Relaxed structures: NaLiTiCoO4

Shear strain was applied to NaLiTiCoO4 between [001] and [010]. The strain is the decrease of the right angle between them, in hundredths of a radian. Indices refer to the conventional cell of the ordered crystal (Cm). Only the atoms relaxed in the strained cells.

NaLiTiCoO4 (Cm), +1.5% shear strain between [001] and [010], spin-polarized, relaxed in PBE (VASP):
8
Lattice="-0.6429 -1.4893 -5.1572 -0.6206 1.4798 -5.1572 5.3068 0.0398 0.0003" pbc="T T T"
O 2.049 -0.017 -8.685
Ti 0.305 0.127 -7.742
O 4.006 0.019 -6.575
Na 2.134 -0.006 -5.192
O 0.198 -0.004 -3.761
Co 3.687 0 -2.567
O 1.653 -0.002 -1.459
Li 0.12 -0.011 -0.118

NaLiTiCoO4 (Cm), +3% shear strain between [001] and [010], spin-polarized, relaxed in PBE (VASP):
8
Lattice="-0.654 -1.494 -5.1572 -0.6095 1.4751 -5.1572 5.3068 0.0796 0.0003" pbc="T T T"
O 2.049 -0.009 -8.685
Ti 0.305 0.13 -7.741
O 4.006 0.062 -6.573
Na 2.133 0.002 -5.192
O 0.198 0.01 -3.761
Co 3.689 0.023 -2.569
O 1.652 0.005 -1.46
Li 0.12 -0.01 -0.118

NaLiTiCoO4 (Cm), +4.5% shear strain between [001] and [010], spin-polarized, relaxed in PBE (VASP):
8
Lattice="-0.6651 -1.4988 -5.1572 -0.5983 1.4704 -5.1572 5.3068 0.1194 0.0003" pbc="T T T"
O 2.048 -0.003 -8.686
Ti 0.306 0.14 -7.74
O 4.007 0.102 -6.572
Na 2.133 0.009 -5.192
O 0.196 0.022 -3.762
Co 3.689 0.044 -2.572
O 1.652 0.012 -1.46
Li 0.12 -0.008 -0.116
